Relaxed structures: NaBiSn2O6

Hydrostatic pressure was applied to NaBiSn2O6. The atoms and the lattice relaxed at each pressure.

NaBiSn2O6 (P4mm), at 1.5 GPa, relaxed in r2SCAN (VASP):
{"group": "P4mm", "cell": {"a": 5.732, "c": 4.067}, "sites": [["Bi", "1b", 0.5, 0.5, 0.6048], ["Na", "1a", 0, 0, 0.5727], ["O", "2c", 0, 0.5, 0.4749], ["O", "4d", 0.265, 0.265, 0.9289], ["Sn", "2c", 0, 0.5, 0.9885]]}

NaBiSn2O6 (P4mm), at 1.5 GPa, relaxed in PBE (VASP):
{"group": "P4mm", "cell": {"a": 5.795, "c": 4.12}, "sites": [["Bi", "1b", 0.5, 0.5, 0.6072], ["Na", "1a", 0, 0, 0.5727], ["O", "2c", 0, 0.5, 0.4754], ["O", "4d", 0.265, 0.265, 0.9267], ["Sn", "2c", 0, 0.5, 0.9911]]}

NaBiSn2O6 (P4mm), at 3 GPa, relaxed in r2SCAN (VASP):
{"group": "P4mm", "cell": {"a": 5.712, "c": 4.055}, "sites": [["Bi", "1b", 0.5, 0.5, 0.6024], ["Na", "1a", 0, 0, 0.5709], ["O", "2c", 0, 0.5, 0.4755], ["O", "4d", 0.2647, 0.2647, 0.9295], ["Sn", "2c", 0, 0.5, 0.9889]]}

NaBiSn2O6 (P4mm), at 3 GPa, relaxed in PBE (VASP):
{"group": "P4mm", "cell": {"a": 5.771, "c": 4.106}, "sites": [["Bi", "1b", 0.5, 0.5, 0.6044], ["Na", "1a", 0, 0, 0.5708], ["O", "2c", 0, 0.5, 0.4762], ["O", "4d", 0.2647, 0.2647, 0.9273], ["Sn", "2c", 0, 0.5, 0.9916]]}

NaBiSn2O6 (P4mm), at 4.5 GPa, relaxed in r2SCAN (VASP):
{"group": "P4mm", "cell": {"a": 5.692, "c": 4.045}, "sites": [["Bi", "1b", 0.5, 0.5, 0.6], ["Na", "1a", 0, 0, 0.5704], ["O", "2c", 0, 0.5, 0.4761], ["O", "4d", 0.2645, 0.2645, 0.9297], ["Sn", "2c", 0, 0.5, 0.9894]]}

NaBiSn2O6 (P4mm), at 4.5 GPa, relaxed in PBE (VASP):
{"group": "P4mm", "cell": {"a": 5.748, "c": 4.093}, "sites": [["Bi", "1b", 0.5, 0.5, 0.6018], ["Na", "1a", 0, 0, 0.569], ["O", "2c", 0, 0.5, 0.477], ["O", "4d", 0.2645, 0.2645, 0.9278], ["Sn", "2c", 0, 0.5, 0.9921]]}
